Relaxed structures: K2AgBr5

In K2AgBr5, a fraction x of the Ag atoms was replaced by Au. Every composition used one cell of 16 atoms with 2 of these sites, and the atoms and the lattice relaxed.

K2AgBr5 (I4mm), relaxed in HSE06 (VASP):
{"group": "I4mm", "cell": {"a": 7.854, "c": 8.806}, "sites": [["Ag", "2a", 0, 0, 0.7712], ["Br", "2a", 0, 0, 0.1152], ["Br", "8c", 0.2244, 0.2244, 0.7422], ["K", "4b", 0, 0.5, 0.4972]]}

K2AgBr5 (I4mm), relaxed in PBEsol (VASP):
{"group": "I4mm", "cell": {"a": 7.729, "c": 8.535}, "sites": [["Ag", "2a", 0, 0, 0.7748], ["Br", "2a", 0, 0, 0.1166], ["Br", "8c", 0.2281, 0.2281, 0.7421], ["K", "4b", 0, 0.5, 0.495]]}

K2AgBr5 (I4mm), relaxed in r2SCAN (VASP):
{"group": "I4mm", "cell": {"a": 7.844, "c": 8.652}, "sites": [["Ag", "2a", 0, 0, 0.7721], ["Br", "2a", 0, 0, 0.1114], ["Br", "8c", 0.2265, 0.2265, 0.743], ["K", "4b", 0, 0.5, 0.4971]]}

K2AgBr5 (I4mm), relaxed in MS1 (VASP):
{"group": "I4mm", "cell": {"a": 7.891, "c": 8.868}, "sites": [["Ag", "2a", 0, 0, 0.7716], ["Br", "2a", 0, 0, 0.1101], ["Br", "8c", 0.2239, 0.2239, 0.7431], ["K", "4b", 0, 0.5, 0.4978]]}

K4AgAuBr10 (P4mm), relaxed in PBEsol (VASP):
{"group": "P4mm", "cell": {"a": 7.738, "c": 8.569}, "sites": [["Ag", "1b", 0.5, 0.5, 0.2766], ["Au", "1a", 0, 0, 0.7623], ["Br", "1a", 0, 0, 0.1264], ["Br", "1b", 0.5, 0.5, 0.6163], ["Br", "4d", 0.2258, 0.2258, 0.7412], ["Br", "4d", 0.272, 0.272, 0.2427], ["K", "2c", 0, 0.5, 0.4919], ["K", "2c", 0, 0.5, 0.9992]]}

K4AgAuBr10 (P4mm), relaxed in r2SCAN (VASP):
{"group": "P4mm", "cell": {"a": 7.852, "c": 8.682}, "sites": [["Ag", "1b", 0.5, 0.5, 0.2747], ["Au", "1a", 0, 0, 0.7597], ["Br", "1a", 0, 0, 0.121], ["Br", "1b", 0.5, 0.5, 0.6113], ["Br", "4d", 0.2235, 0.2235, 0.742], ["Br", "4d", 0.2735, 0.2735, 0.2434], ["K", "2c", 0, 0.5, 0.0018], ["K", "2c", 0, 0.5, 0.4937]]}

K4AgAuBr10 (P4mm), relaxed in MS1 (VASP):
{"group": "P4mm", "cell": {"a": 7.903, "c": 8.891}, "sites": [["Ag", "1b", 0.5, 0.5, 0.2729], ["Au", "1a", 0, 0, 0.758], ["Br", "1a", 0, 0, 0.1237], ["Br", "1b", 0.5, 0.5, 0.61], ["Br", "4d", 0.2206, 0.2206, 0.7417], ["Br", "4d", 0.2761, 0.2761, 0.2432], ["K", "2c", 0, 0.5, 0.0034], ["K", "2c", 0, 0.5, 0.4941]]}

K2AuBr5 (I4mm), relaxed in HSE06 (VASP):
{"group": "I4mm", "cell": {"a": 7.862, "c": 8.953}, "sites": [["Au", "2a", 0, 0, 0.7611], ["Br", "2a", 0, 0, 0.1179], ["Br", "8c", 0.2215, 0.2215, 0.7424], ["K", "4b", 0, 0.5, 0.0006]]}

K2AuBr5 (I4mm), relaxed in PBEsol (VASP):
{"group": "I4mm", "cell": {"a": 7.738, "c": 8.614}, "sites": [["Au", "2a", 0, 0, 0.7637], ["Br", "2a", 0, 0, 0.125], ["Br", "8c", 0.2261, 0.2261, 0.7421], ["K", "4b", 0, 0.5, 0.4964]]}

K2AuBr5 (I4mm), relaxed in r2SCAN (VASP):
{"group": "I4mm", "cell": {"a": 7.85, "c": 8.721}, "sites": [["Au", "2a", 0, 0, 0.7616], ["Br", "2a", 0, 0, 0.1199], ["Br", "8c", 0.2238, 0.2238, 0.7428], ["K", "4b", 0, 0.5, 0.4984]]}

K2AuBr5 (I4mm), relaxed in MS1 (VASP):
{"group": "I4mm", "cell": {"a": 7.906, "c": 8.913}, "sites": [["Au", "2a", 0, 0, 0.7592], ["Br", "2a", 0, 0, 0.1244], ["Br", "8c", 0.2207, 0.2207, 0.7421], ["K", "4b", 0, 0.5, 0.4989]]}
